Hexagonal Ca3BAsO3 from first principles

This crystal was modelled from Ba3BAsO3 (P63/mmc) by replacing Ba by Ca.

PBE: plane-wave DFT (our DFT code), gave the structure
HSE06@PBE: hybrid DFT (GPAW), at the PBE geometry
MACE-MPA-0: machine-learned potential, relaxed for itself
r2SCAN+D3(BJ)-ATM: meta-GGA DFT (our DFT code), at the PBE geometry

Computing times, on virtual CPUs of a shared Intel Xeon (Granite Rapids) server
Method | k-points | One run
PBE (our DFT code) | 6×6×2 | 16 s on 1 CPU
r2SCAN+D3(BJ)-ATM (our DFT code) | 6×6×2 | 37 s on 1 CPU
HSE06@PBE (GPAW) | 3×3×1 | not given
MACE-MPA-0 | n/a | under 1 s on 1 CPU
One run is the wall time to compute the 16-atom cell from scratch, at fixed geometry with those k-points, plus any analysis of its bands, orbitals and charges, which differs between methods.

The crystal is hexagonal (P63/mmc). Its primitive cell in POSCAR format:
Ca3BAsO3
1.0
5.1142 0 0
-2.5571 4.429 0
0 0 12.1785
B O As Ca
2 6 2 6
Direct
0.3333 0.6667 0.75
0.6667 0.3333 0.25
0.9779 0.4889 0.25
0.4889 0.9779 0.75
0.0221 0.5111 0.75
0.5111 0.4889 0.25
0.5111 0.0221 0.25
0.4889 0.5111 0.75
0 0 0.5
0 0 0
0.6667 0.3333 0.8943
0 0 0.75
0 0 0.25
0.3333 0.6667 0.3943
0.3333 0.6667 0.1057
0.6667 0.3333 0.6057

At 0 K, PBE finds no imaginary vibration at the zone centre.

Band gap (eV): PBE gives 2.22, HSE06@PBE gives 2.92, r2SCAN+D3(BJ)-ATM gives 2.75
Formation energy (eV/atom): PBE gives −2.385, MACE-MPA-0 gives −2.461
Volume per atom (Å³): PBE gives 17.24, MACE-MPA-0 gives 16.84
Bulk modulus (GPa): PBE gives 63, MACE-MPA-0 gives 59
Harmonic-mean electron mass (m_e): PBE gives 0.267, r2SCAN+D3(BJ)-ATM gives 0.289
Harmonic-mean hole mass (m_e): PBE gives 0.73, r2SCAN+D3(BJ)-ATM gives 0.81
Shear modulus (GPa): PBE gives 43, MACE-MPA-0 gives 40

In PBE the gap is direct.